Relaxed structures: CrRh2

Films of CrRh2 were cut with (001), (110) or (101) faces. Each has the bulk's composition, and bare surfaces. Indices refer to the conventional cell of the ordered crystal (I4/mmm). On the cubic axes of the simpler crystal in which Cr and Rh aren't told apart, (001) is of the type {100}, (110) is of the type {100} and (101) is of the type {331}. The in-plane lattice was held at the bulk's, and all atoms relaxed.

The (001) surface of CrRh2 (I4/mmm), 11.0 Å film, relaxed in r2SCAN (VASP):
6
Lattice="2.6636 0 0 0 2.6636 0 0 0 21.9309" pbc="T T F"
Rh 0 0 6.534
Cr 1.332 1.332 8.207
Rh 0 0 9.937
Rh 1.332 1.332 11.994
Cr 0 0 13.724
Rh 1.332 1.332 15.397

The (001) surface of CrRh2 (I4/mmm), 11.0 Å film, relaxed in PBEsol (VASP):
6
Lattice="2.6478 0 0 0 2.6478 0 0 0 21.9309" pbc="T T F"
Rh 0 0 6.549
Cr 1.324 1.324 8.223
Rh 0 0 9.948
Rh 1.324 1.324 11.983
Cr 0 0 13.708
Rh 1.324 1.324 15.382

The (110) surface of CrRh2 (I4/mmm), 9.4 Å film, relaxed in r2SCAN (VASP):
15
Lattice="3.7669 0 0 -1.8834 5.4949 0 0 0 20.5065" pbc="T T F"
Rh 0 1.542 6.442
Rh 1.883 3.953 6.442
Cr 1.883 0 6.758
Cr 0 0 8.418
Rh 1.883 1.748 8.352
Rh 0 3.747 8.352
Cr 1.883 0 10.253
Rh 0 1.722 10.253
Rh 1.883 3.773 10.253
Cr 0 0 12.089
Rh 1.883 1.748 12.154
Rh 0 3.747 12.154
Cr 1.883 0 13.749
Rh 0 1.542 14.065
Rh 1.883 3.953 14.065

The (110) surface of CrRh2 (I4/mmm), 9.4 Å film, relaxed in PBEsol (VASP):
15
Lattice="3.7446 0 0 -1.8723 5.4695 0 0 0 20.5065" pbc="T T F"
Rh 0 1.568 6.476
Rh 1.872 3.902 6.476
Cr 1.872 0 6.753
Cr 0 0 8.422
Rh 1.872 1.741 8.365
Rh 0 3.728 8.365
Cr 1.872 0 10.253
Rh 0 1.722 10.253
Rh 1.872 3.748 10.253
Cr 0 0 12.084
Rh 1.872 1.741 12.141
Rh 0 3.728 12.141
Cr 1.872 0 13.753
Rh 0 1.568 14.03
Rh 1.872 3.902 14.03

The (101) surface of CrRh2 (I4/mmm), 12.9 Å film, relaxed in r2SCAN (VASP):
15
Lattice="2.6636 0 0 -1.3318 5.654 0 0 0 25.0873" pbc="T T F"
Rh 1.332 1.233 6.563
Cr 1.332 5.065 7.578
Rh 0 3.048 8.119
Rh 1.332 0.739 9.131
Cr 1.332 4.369 9.915
Rh 0 2.434 10.837
Rh 1.332 0.103 11.668
Cr 1.332 3.778 12.544
Rh 0 1.8 13.42
Rh 0 5.123 14.25
Cr 1.332 3.188 15.172
Rh 0 1.163 15.956
Rh 0 4.508 16.968
Cr 1.332 2.491 17.509
Rh 0 0.67 18.524

The (101) surface of CrRh2 (I4/mmm), 12.9 Å film, relaxed in PBEsol (VASP):
15
Lattice="2.6478 0 0 -1.3239 5.6274 0 0 0 25.0873" pbc="T T F"
Rh 1.324 1.252 6.607
Cr 1.324 5.039 7.591
Rh 0 3.028 8.157
Rh 1.324 0.736 9.149
Cr 1.324 4.35 9.946
Rh 0 2.41 10.845
Rh 1.324 0.112 11.673
Cr 1.324 3.76 12.544
Rh 0 1.782 13.414
Rh 0 5.111 14.242
Cr 1.324 3.171 15.141
Rh 0 1.157 15.939
Rh 0 4.493 16.93
Cr 1.324 2.482 17.496
Rh 0 0.641 18.48
